Relaxed structures: Ba2TiO4

Films of Ba2TiO4 with (001) faces were cut to different thicknesses. Each has the bulk's composition, and bare surfaces. The in-plane lattice was held at the bulk's, and all atoms relaxed.

Ba2TiO4 (I4/mmm), relaxed in PBE (Quantum ESPRESSO):
{"group": "I4/mmm", "cell": {"a": 4.041, "c": 13.456}, "sites": [["Ba", "4e", 0, 0, 0.3559], ["O", "4c", 0, 0.5, 0], ["O", "4e", 0, 0, 0.1479], ["Ti", "2a", 0, 0, 0]]}

The (001) surface of Ba2TiO4 (I4/mmm), 6.7 Å film, relaxed in PBE (Quantum ESPRESSO):
7
Lattice="4.041 0 0 0 4.041 0 0 0 16.9847" pbc="T T F"
O 2.021 2.021 6.528
Ba 0 0 6.555
O 2.021 0 8.492
O 0 2.021 8.492
Ti 2.021 2.021 8.492
Ba 0 0 10.429
O 2.021 2.021 10.457

The (001) surface of Ba2TiO4 (I4/mmm), 13.5 Å film, relaxed in PBE (Quantum ESPRESSO):
14
Lattice="4.041 0 0 0 4.041 0 0 0 23.7263" pbc="T T F"
O 2.021 2.021 6.535
Ba 0 0 6.57
O 2.021 0 8.483
O 0 2.021 8.483
Ti 2.021 2.021 8.479
Ba 0 0 10.447
O 2.021 2.021 10.492
O 0 0 13.234
Ba 2.021 2.021 13.279
Ti 0 0 15.247
O 2.021 0 15.243
O 0 2.021 15.243
O 0 0 17.192
Ba 2.021 2.021 17.156

The (001) surface of Ba2TiO4 (I4/mmm), 20.2 Å film, relaxed in PBE (Quantum ESPRESSO):
21
Lattice="4.041 0 0 0 4.041 0 0 0 30.4678" pbc="T T F"
O 2.021 2.021 6.539
Ba 0 0 6.574
O 2.021 0 8.488
O 0 2.021 8.488
Ti 2.021 2.021 8.484
Ba 0 0 10.451
O 2.021 2.021 10.496
O 0 0 13.243
Ba 2.021 2.021 13.293
Ti 0 0 15.234
O 2.021 0 15.234
O 0 2.021 15.234
O 0 0 17.225
Ba 2.021 2.021 17.175
Ba 0 0 20.016
O 2.021 2.021 19.972
O 2.021 0 21.98
O 0 2.021 21.98
Ti 2.021 2.021 21.983
Ba 0 0 23.894
O 2.021 2.021 23.929
